Crystal record: Na2MnC2O6 (P21/c)

The starting structure is that of Na2CuC2O6 (P21/c), with Cu replaced by Mn.

Method
VASP relaxed the atoms and the lattice in PBE+U, with PBE PAW potentials (C, O, Na_pv, Mn_pv), a 520 eV cutoff, Gaussian smearing of 0.05 eV, U = 3.9 eV on Mn d and 4×3×4 k-points along the computed cell's own vectors. r2SCAN was run once at that geometry, with no U, from the same starting spins. The spins are collinear and spin–orbit coupling is left out, so no moment has an orbital part. An atom's moment is the part within a sphere round it, so the atoms' moments needn't add up to the cell's. In a test, such moments on V to Ni lay typically 0.2 to 0.4 μB from measured ordered moments. In a test, a search of spin orders like the one below ended with antiparallel spins for three in four known antiferromagnets, and with parallel ones for seven in eight ferromagnets.

Computing times, on virtual CPUs of a shared server
Method | k-points | Work | Runs | Total CPU time
PBE+U (VASP) | 4×3×4 | 1 cell of 22 atoms, relaxed | 4 | 73 min
r2SCAN (VASP) | 4×3×4 | 1 cell of 22 atoms, fixed geometry | 1 | 35 min
A total includes any relaxation, mostly from another method's geometry, and further runs for band edges, spin states, other properties or references, whose cells and meshes can differ.

The PBE+U formation energy is against the pure elements, each relaxed by the same method but with no U on Mn. It includes the fitted corrections of Wang et al. (2021) that the Materials Project uses: −0.687 eV for each O and −1.668 eV for each Mn. In a test on known compounds, such values lay typically 0.05 eV per atom from measured enthalpies, and over 0.18 in one case of ten. It doesn't show whether the crystal is stable against other compounds.

Results
Property | Method and value
Net spin moment of the 22-atom cell | PBE+U gives 0.00 μB, r2SCAN gives 0.00 μB
Formation energy | PBE+U gives −2.045 eV/atom
Volume | PBE+U gives 13.04 Å³ per atom

In PBE+U the state given has antiparallel spins that cancel, and a gap at the computed k-points. Its spins started with sizes of 5 μB on Mn. The crystal was first relaxed from a start with parallel spins, and one other pattern of signs was then tried at that geometry. That lay 3 meV per atom of Mn below the first state, so it was relaxed in its turn and is the one given. The first had parallel spins, with a net moment of 10.00 μB for this cell. So small a difference leaves the true order open. The relaxation kept the symmetry of the atoms and their starting spins. Any distortions of under 0.02 Å were then averaged out.

Structure
The crystal is monoclinic (P21/c). Its 22-atom cell in POSCAR format:
Na2MnC2O6
1.0
5.9382 0 -0.1164
0 8.2851 0
-2.9134 0 5.8888
C O Na Mn
4 12 4 2
Direct
0.8439 0.7424 0.123
0.1561 0.2424 0.377
0.1561 0.2576 0.877
0.8439 0.7576 0.623
0.706 0.8727 0.0782
0.294 0.3727 0.4218
0.761 0.8961 0.6541
0.239 0.3961 0.8459
0.239 0.1039 0.3459
0.761 0.6039 0.1541
0.0668 0.7459 0.6314
0.9332 0.2459 0.8686
0.9332 0.2541 0.3686
0.0668 0.7541 0.1314
0.706 0.6273 0.5782
0.294 0.1273 0.9218
0.6267 0.4331 0.8135
0.3733 0.9331 0.6865
0.3733 0.5669 0.1865
0.6267 0.0669 0.3135
0 0.5 0.5
0 0 0

Spin moments in μB, in the same order of atoms:
PBE+U: 0.00 0.00 0.00 0.00 −0.02 0.02 −0.01 0.01 −0.01 0.01 0.01 −0.01 0.01 −0.01 0.02 −0.02 0.00 0.00 0.00 0.00 4.63 −4.63
r2SCAN: 0.00 0.00 0.00 0.00 −0.02 0.02 −0.02 0.02 −0.02 0.02 0.02 −0.02 0.02 −0.02 0.02 −0.02 0.00 0.00 0.00 0.00 4.56 −4.56